Relaxed structures: LiAgTa2O6

In LiAgTa2O6, one Ta atom in 8 (site 1 of 2) was replaced by Nb, Sn or Sb. All runs used one cell of 40 atoms, in which the atoms and the lattice relaxed.

Nb substituting for Ta (site 1 of 2) in LiAgTa2O6 (R3), 1 in 8, relaxed in PBEsol:
{"group": "R3", "cell": {"a": 10.683, "c": 13.853}, "sites": [["Ag", "3a", 0, 0, 0.7496], ["Ag", "9b", 0.1666, 0.8327, 0.082], ["Li", "3a", 0, 0, 0.2874], ["Li", "9b", 0.1671, 0.3345, 0.622], ["Nb", "3a", 0, 0, 0.0011], ["O", "9b", 0.0001, 0.6959, 0.2415], ["O", "9b", 0.0008, 0.1967, 0.2408], ["O", "9b", 0.0046, 0.7887, 0.7383], ["O", "9b", 0.0056, 0.2895, 0.7374], ["O", "9b", 0.027, 0.1655, 0.9082], ["O", "9b", 0.045, 0.8831, 0.4045], ["O", "9b", 0.1674, 0.0301, 0.5744], ["O", "9b", 0.1712, 0.123, 0.0721], ["Ta", "3a", 0, 0, 0.5026], ["Ta", "9b", 0.003, 0.5007, 0.504], ["Ta", "9b", 0.1667, 0.3335, 0.3299]]}

Sn substituting for Ta (site 1 of 2) in LiAgTa2O6 (R3), 1 in 8, spin-polarized, relaxed in PBEsol:
{"group": "R3", "cell": {"a": 10.685, "c": 13.875}, "sites": [["Ag", "3a", 0, 0, 0.7637], ["Ag", "9b", 0.1654, 0.334, 0.0799], ["Li", "3a", 0, 0, 0.287], ["Li", "9b", 0.1685, 0.3372, 0.6217], ["O", "9b", 0.0003, 0.6953, 0.2431], ["O", "9b", 0.0021, 0.1952, 0.2417], ["O", "9b", 0.0023, 0.7924, 0.7396], ["O", "9b", 0.0062, 0.2908, 0.7369], ["O", "9b", 0.0256, 0.1705, 0.906], ["O", "9b", 0.0442, 0.8816, 0.4054], ["O", "9b", 0.1678, 0.0315, 0.5743], ["O", "9b", 0.1781, 0.1336, 0.0719], ["Sn", "3a", 0, 0, 0.9919], ["Ta", "3a", 0, 0, 0.5027], ["Ta", "9b", 0.1675, 0.8322, 0.3304], ["Ta", "9b", 0.1686, 0.8298, 0.8359]]}

Sb substituting for Ta (site 1 of 2) in LiAgTa2O6 (R3), 1 in 8, relaxed in PBEsol:
{"group": "R3", "cell": {"a": 10.691, "c": 13.808}, "sites": [["Ag", "3a", 0, 0, 0.7478], ["Ag", "9b", 0.1652, 0.3351, 0.081], ["Li", "3a", 0, 0, 0.2894], ["Li", "9b", 0.0008, 0.5014, 0.2869], ["O", "9b", 0.0005, 0.1963, 0.2424], ["O", "9b", 0.0013, 0.6967, 0.2416], ["O", "9b", 0.0038, 0.287, 0.7401], ["O", "9b", 0.0048, 0.7893, 0.7387], ["O", "9b", 0.0288, 0.1669, 0.9091], ["O", "9b", 0.0443, 0.8826, 0.4056], ["O", "9b", 0.1674, 0.0291, 0.5755], ["O", "9b", 0.1728, 0.1268, 0.0709], ["Sb", "3a", 0, 0, 0.992], ["Ta", "3a", 0, 0, 0.504], ["Ta", "9b", 0.0002, 0.5007, 0.9975], ["Ta", "9b", 0.1679, 0.8304, 0.8348]]}
